Relaxed structures from a DFT study of Ge (Fd-3m) with Pb on 1.56% of the Ge sites (6.8×10²⁰ cm⁻³); periodic array of neutral dopants, at the undoped r2SCAN lattice

They can include metastable forms, forms that only their symmetry keeps from distorting, and reference structures, such as a clean host or a free molecule. Many lattices were held, and may come from another functional.

A doped cell (63 Ge and 1 Pb atoms), relaxed in r2SCAN on the undoped crystal's lattice:
64
Lattice="11.353 0 0 0 11.353 0 0 0 11.353" pbc="T T T"
Ge 0.741 0.708 0.737
Ge 6.359 0.715 0.739
Ge 3.549 3.551 0.709
Ge 9.225 3.579 0.737
Ge 0.711 6.388 0.707
Ge 6.387 6.39 0.707
Ge 3.551 9.226 0.707
Ge 9.226 9.198 0.738
Ge 4.954 2.134 2.144
Ge 10.644 2.128 2.127
Ge 2.129 4.969 2.126
Ge 7.807 4.985 2.141
Ge 4.968 7.808 2.125
Ge 10.644 7.792 2.142
Ge 2.147 10.644 2.143
Ge 7.808 10.647 2.13
Ge 3.549 0.713 3.545
Ge 9.225 0.713 3.547
Ge 0.713 3.549 3.543
Ge 6.389 3.552 3.548
Ge 3.548 6.389 3.545
Ge 9.226 6.388 3.545
Ge 0.711 9.226 3.547
Ge 6.386 9.224 3.544
Ge 2.147 2.133 4.95
Ge 10.647 4.985 4.948
Ge 7.806 7.791 4.949
Ge 4.953 10.646 4.949
Ge 7.809 2.132 4.966
Ge 4.969 4.97 4.965
Ge 2.13 7.81 4.965
Ge 10.644 10.648 4.965
Ge 0.742 0.715 6.355
Ge 6.358 0.709 6.355
Ge 3.551 3.551 6.385
Ge 9.231 3.581 6.356
Ge 0.711 6.389 6.382
Ge 6.388 6.385 6.384
Ge 3.549 9.226 6.384
Ge 9.221 9.198 6.354
Ge 10.745 2.23 7.704
Ge 7.706 10.545 7.703
Ge 4.968 2.131 7.806
Ge 2.145 4.985 7.804
Ge 7.809 4.969 7.807
Ge 4.953 7.79 7.801
Ge 10.642 7.807 7.803
Ge 2.132 10.647 7.806
Ge 3.55 0.713 9.223
Pb 9.226 0.709 9.224
Ge 0.74 3.578 9.221
Ge 6.358 3.58 9.227
Ge 3.548 6.389 9.222
Ge 9.226 6.39 9.223
Ge 0.74 9.196 9.222
Ge 6.357 9.197 9.218
Ge 2.132 2.131 10.641
Ge 4.952 4.986 10.643
Ge 10.644 4.971 10.64
Ge 2.145 7.793 10.641
Ge 7.808 7.809 10.64
Ge 4.969 10.648 10.641
Ge 7.707 2.231 10.742
Ge 10.747 10.542 10.743
